Relaxed structures from a DFT study of B on Al's site in AlN (P63mc)

They can include metastable forms and reference structures, such as a clean host or a free molecule. Learned potentials proposed many of the starting structures, and made any amorphous part.

A periodic cell (Al31BN32, charge -2), relaxed in DD-RSH-CAM:
64
Lattice="7.7677 2.6908 -4.9791 -1.5535 8.0724 -4.9791 7.7677 2.6908 4.9791" pbc="T T T"
N 7.768 9.855 -8.057
N 4.684 9.829 -8.022
Al 6.289 8.881 -7.373
Al 3.111 8.973 -7.44
N 4.692 6.303 -5.568
N 3.031 8.994 -5.539
N 6.106 9.073 -5.492
N 9.405 9.095 -5.502
N 10.91 11.718 -5.55
N 7.759 5.807 -5.392
Al 6.371 7.178 -5.054
Al 9.145 7.191 -5.069
Al 4.745 4.509 -4.975
Al -0.023 7.174 -4.966
Al 3.108 7.181 -4.964
Al 7.755 9.853 -4.982
Al 10.932 9.924 -4.952
B 7.761 4.37 -4.906
Al 4.584 9.927 -4.944
Al 12.486 12.567 -4.94
N 7.767 4.413 -3.228
N 1.608 4.452 -3.149
N 4.682 4.479 -3.083
N 10.855 4.491 -3.074
N 3.082 7.171 -3.065
N 6.217 7.178 -3.105
N 9.315 7.184 -3.105
N 12.436 7.171 -3.069
N 13.947 9.825 -3.133
N 7.753 9.901 -3.06
N 10.884 9.879 -3.05
N 4.635 9.903 -3.038
Al 7.769 6.238 -2.598
Al 3.116 3.589 -2.503
Al 6.237 3.563 -2.514
Al 9.303 3.569 -2.519
Al 4.659 6.288 -2.517
Al 10.871 6.29 -2.509
Al 3.092 8.972 -2.474
Al 6.206 8.968 -2.514
Al 9.31 8.977 -2.518
Al 12.433 8.97 -2.485
Al 1.483 6.2 -2.405
Al 0.009 3.691 -2.31
N 7.791 6.26 -0.666
N 3.061 3.616 -0.601
N 6.188 3.636 -0.604
N 9.313 3.605 -0.607
N 4.67 6.29 -0.614
N 10.934 6.288 -0.608
N 6.224 8.945 -0.605
N 9.318 8.986 -0.608
N 1.387 0.923 -0.505
N 14.15 6.31 -0.495
Al 3 1.828 0.009
Al 4.626 4.508 -0.008
Al 7.763 4.505 0.015
Al 10.875 4.491 0.004
Al 6.238 7.149 -0.029
Al 9.344 7.17 -0.04
N 7.763 4.534 1.894
N 10.864 4.471 1.92
Al 6.263 3.631 2.549
Al 9.262 3.626 2.539

A periodic cell (Al31BN32, charge +1, net moment 1 μB), relaxed in DD-RSH-CAM:
64
Lattice="7.7677 2.6908 -4.9791 -1.5535 8.0724 -4.9791 7.7677 2.6908 4.9791" pbc="T T T"
N 4.66 9.863 -8.051
N 7.758 9.862 -8.053
Al 6.224 8.951 -7.456
N 4.647 6.294 -5.568
N 6.221 8.928 -5.552
N 9.301 8.943 -5.557
N 3.069 8.979 -5.56
N 10.884 11.683 -5.558
N 7.786 6.069 -5.484
Al 4.646 4.544 -4.964
Al 6.227 7.117 -4.964
Al 9.319 7.136 -4.963
Al -0.043 7.216 -4.962
Al 3.086 7.188 -4.968
Al 4.654 9.845 -5.002
Al 7.761 9.868 -4.973
Al 10.864 9.859 -4.976
Al 12.466 12.51 -4.958
B 7.853 4.534 -4.923
N 7.765 4.483 -3.282
N 1.535 4.47 -3.065
N 4.666 4.482 -3.08
N 10.871 4.494 -3.073
N 3.098 7.173 -3.065
N 6.209 7.172 -3.076
N 9.324 7.183 -3.07
N 12.432 7.174 -3.058
N 14.001 9.847 -3.059
N 4.656 9.866 -3.06
N 7.757 9.89 -3.058
N 10.869 9.869 -3.078
Al 3.099 3.584 -2.488
Al 6.23 3.591 -2.528
Al 9.314 3.586 -2.542
Al 1.541 6.269 -2.481
Al 4.658 6.286 -2.478
Al 7.769 6.271 -2.543
Al 10.866 6.278 -2.475
Al 3.09 8.966 -2.481
Al 6.225 8.959 -2.486
Al 9.312 8.98 -2.481
Al 12.424 8.986 -2.486
Al 10.853 11.66 -2.487
Al 0.004 3.547 -2.44
N 3.116 3.597 -0.587
N 6.232 3.582 -0.609
N 9.314 3.59 -0.624
N 4.662 6.277 -0.577
N 7.777 6.255 -0.627
N 10.9 6.292 -0.575
N 6.221 8.951 -0.588
N 9.291 9 -0.576
N 1.38 1.015 -0.507
N 14.197 6.398 -0.381
Al 3.061 1.821 0.014
Al 4.664 4.484 -0.019
Al 7.781 4.482 -0.022
Al 10.864 4.488 0.007
Al 6.232 7.155 0.004
Al 9.308 7.186 0
N 7.758 4.479 1.888
N 10.845 4.479 1.917
Al 6.222 3.59 2.329
Al 9.286 3.605 2.539

A periodic cell (Al31BN32, charge +2), relaxed in DD-RSH-CAM:
64
Lattice="7.7677 2.6908 -4.9791 -1.5535 8.0724 -4.9791 7.7677 2.6908 4.9791" pbc="T T T"
N 7.75 9.851 -8.084
N 4.634 9.807 -7.922
Al 6.238 8.923 -7.442
N 7.841 6.078 -5.552
N 4.675 6.264 -5.551
N 3.049 8.944 -5.563
N 6.26 8.898 -5.562
N 9.323 8.965 -5.567
N 10.95 11.755 -5.533
B 7.972 4.597 -5.211
Al 6.246 7.1 -4.978
Al -0.031 7.221 -4.991
Al 3.085 7.167 -4.962
Al 9.336 7.159 -4.975
Al 4.658 9.731 -5.043
Al 7.776 9.866 -4.982
Al 10.878 9.903 -4.97
Al 4.712 4.571 -4.804
Al 12.531 12.558 -4.8
N 6.764 3.899 -4.679
N 7.56 4.364 -3.22
N 1.526 4.482 -3.096
N 10.847 4.493 -3.077
N 9.305 7.149 -3.082
N 3.091 7.193 -3.061
N 6.194 7.178 -3.093
N 12.405 7.184 -3.122
N 4.654 9.837 -3.129
N 10.864 9.842 -3.077
N 13.994 9.837 -3.075
N 7.754 9.885 -3.071
N 4.608 4.492 -2.952
Al 9.317 3.54 -2.564
Al 7.724 6.291 -2.564
Al 3.05 3.577 -2.482
Al 1.546 6.275 -2.495
Al 4.637 6.316 -2.457
Al 10.884 6.282 -2.469
Al 3.103 8.992 -2.471
Al 6.206 8.979 -2.494
Al 9.305 8.962 -2.497
Al 12.427 8.959 -2.486
Al 10.82 11.612 -2.471
Al 6.105 3.519 -2.386
N 9.338 3.596 -0.663
N 7.787 6.269 -0.668
N 1.421 1.057 -0.57
N 3.095 3.594 -0.598
N 4.664 6.325 -0.581
N 10.978 6.321 -0.557
N 6.212 8.994 -0.583
N 9.294 8.999 -0.596
N 6.212 3.567 -0.44
Al 4.578 4.548 -0.059
Al 7.848 4.519 -0.07
Al 3.088 1.834 0.009
Al 10.902 4.513 -0.003
Al 6.234 7.178 -0.006
Al 9.337 7.198 -0.021
Al 6.206 3.578 1.763
N 7.779 4.487 1.821
N 10.851 4.478 1.898
Al 9.296 3.604 2.471
Al 7.772 6.245 2.465
